Relaxed structures: Zr2Pt2GaAl

In Zr2Pt2GaAl, a fraction x of the Pt atoms was replaced by Ir. Every composition used one cell of 12 atoms with 4 of these sites, and the atoms and the lattice relaxed.

Zr2Pt2GaAl (Amm2), relaxed in r2SCAN (VASP):
{"group": "Amm2", "cell": {"a": 5.945, "b": 4.474, "c": 7.758}, "sites": [["Al", "2a", 0, 0, 0.6666], ["Ga", "2b", 0.5, 0, 0.3334], ["Pt", "2a", 0, 0, 0.3335], ["Pt", "2b", 0.5, 0, 0.6665], ["Zr", "4c", 0.2519, 0, 0]]}

Zr2Pt2GaAl (Amm2), relaxed in PBEsol (VASP):
{"group": "Amm2", "cell": {"a": 5.806, "b": 4.474, "c": 7.756}, "sites": [["Al", "2a", 0, 0, 0.6666], ["Ga", "2b", 0.5, 0, 0.3335], ["Pt", "2a", 0, 0, 0.3333], ["Pt", "2b", 0.5, 0, 0.6667], ["Zr", "4c", 0.2519, 0, 0]]}

Zr4IrPt3Ga2Al2 (Imm2), unstable to distortion according to a learned potential, relaxed in PBEsol (VASP):
{"group": "Imm2", "cell": {"a": 4.474, "b": 11.542, "c": 7.754}, "sites": [["Al", "2a", 0, 0, 0.6665], ["Al", "2b", 0, 0.5, 0.667], ["Ga", "4d", 0, 0.2469, 0.3333], ["Ir", "2a", 0, 0, 0.3343], ["Pt", "2b", 0, 0.5, 0.333], ["Pt", "4d", 0, 0.2487, 0.6665], ["Zr", "4d", 0, 0.1252, 0.0022], ["Zr", "4d", 0, 0.3762, 0.9976]]}

Zr2IrPtGaAl (Amm2), relaxed in r2SCAN (VASP):
{"group": "Amm2", "cell": {"a": 6.164, "b": 4.4, "c": 7.622}, "sites": [["Al", "2a", 0, 0, 0.6667], ["Ga", "2b", 0.5, 0, 0.3334], ["Ir", "2a", 0, 0, 0.3333], ["Pt", "2b", 0.5, 0, 0.6666], ["Zr", "4c", 0.2451, 0, 0]]}

Zr2IrPtGaAl (Amm2), relaxed in PBEsol (VASP) (doubtful: it relaxed to a cell whose proportions differ from the given one's by over 8%):
{"group": "Amm2", "cell": {"a": 5.728, "b": 4.475, "c": 7.753}, "sites": [["Al", "2a", 0, 0, 0.6668], ["Ga", "2b", 0.5, 0, 0.3332], ["Ir", "2a", 0, 0, 0.3334], ["Pt", "2b", 0.5, 0, 0.6665], ["Zr", "4c", 0.2455, 0, 0]]}

Zr4Ir3PtGa2Al2 (Imm2), unstable to distortion according to a learned potential, relaxed in PBEsol (VASP):
{"group": "Imm2", "cell": {"a": 4.359, "b": 12.405, "c": 7.527}, "sites": [["Al", "4d", 0, 0.2149, 0.3329], ["Ga", "2a", 0, 0, 0.6569], ["Ga", "2b", 0, 0.5, 0.6728], ["Ir", "2b", 0, 0.5, 0.335], ["Ir", "4d", 0, 0.2604, 0.6639], ["Pt", "2a", 0, 0, 0.3303], ["Zr", "4d", 0, 0.1288, 0.9652], ["Zr", "4d", 0, 0.3699, 0.0405]]}

Zr2Ir2GaAl (Amm2), relaxed in r2SCAN (VASP):
{"group": "Amm2", "cell": {"a": 6.142, "b": 4.391, "c": 7.588}, "sites": [["Al", "2a", 0, 0, 0.3333], ["Ga", "2b", 0.5, 0, 0.6667], ["Ir", "2a", 0, 0, 0.667], ["Ir", "2b", 0.5, 0, 0.333], ["Zr", "4c", 0.2522, 0, 0]]}

Zr2Ir2GaAl (Amm2), relaxed in PBEsol (VASP) (doubtful: it relaxed to a cell whose proportions differ from the given one's by over 8%):
{"group": "Amm2", "cell": {"a": 5.721, "b": 4.458, "c": 7.71}, "sites": [["Al", "2a", 0, 0, 0.3332], ["Ga", "2b", 0.5, 0, 0.6668], ["Ir", "2a", 0, 0, 0.6668], ["Ir", "2b", 0.5, 0, 0.3333], ["Zr", "4c", 0.2525, 0, 0]]}
